Relaxed structures: Mg2CdZnO4

In Mg2CdZnO4, every O atom was replaced by S or Se. Each began in the structure of Mg2CdZnO4, and the atoms and the lattice relaxed within its symmetry.

Mg2CdZnS4 (P4/mmm), unstable to distortion according to a learned potential, relaxed in PBEsol:
{"group": "P4/mmm", "cell": {"a": 5.212, "c": 5.218}, "sites": [["Cd", "1c", 0.5, 0.5, 0], ["Mg", "2e", 0, 0.5, 0.5], ["S", "1b", 0, 0, 0.5], ["S", "1d", 0.5, 0.5, 0.5], ["S", "2f", 0, 0.5, 0], ["Zn", "1a", 0, 0, 0]]}

Mg2CdZnS4 (P4/mmm), unstable to distortion according to a learned potential, relaxed in r2SCAN+rVV10:
{"group": "P4/mmm", "cell": {"a": 5.231, "c": 5.238}, "sites": [["Cd", "1c", 0.5, 0.5, 0], ["Mg", "2e", 0, 0.5, 0.5], ["S", "1b", 0, 0, 0.5], ["S", "1d", 0.5, 0.5, 0.5], ["S", "2f", 0, 0.5, 0], ["Zn", "1a", 0, 0, 0]]}

Mg2CdZnSe4 (P4/mmm), unstable to distortion according to a learned potential, relaxed in PBEsol:
{"group": "P4/mmm", "cell": {"a": 5.463, "c": 5.473}, "sites": [["Cd", "1c", 0.5, 0.5, 0], ["Mg", "2e", 0, 0.5, 0.5], ["Se", "1b", 0, 0, 0.5], ["Se", "1d", 0.5, 0.5, 0.5], ["Se", "2f", 0, 0.5, 0], ["Zn", "1a", 0, 0, 0]]}

Mg2CdZnSe4 (P4/mmm), unstable to distortion according to a learned potential, relaxed in r2SCAN+rVV10:
{"group": "P4/mmm", "cell": {"a": 5.479, "c": 5.488}, "sites": [["Cd", "1c", 0.5, 0.5, 0], ["Mg", "2e", 0, 0.5, 0.5], ["Se", "1b", 0, 0, 0.5], ["Se", "1d", 0.5, 0.5, 0.5], ["Se", "2f", 0, 0.5, 0], ["Zn", "1a", 0, 0, 0]]}
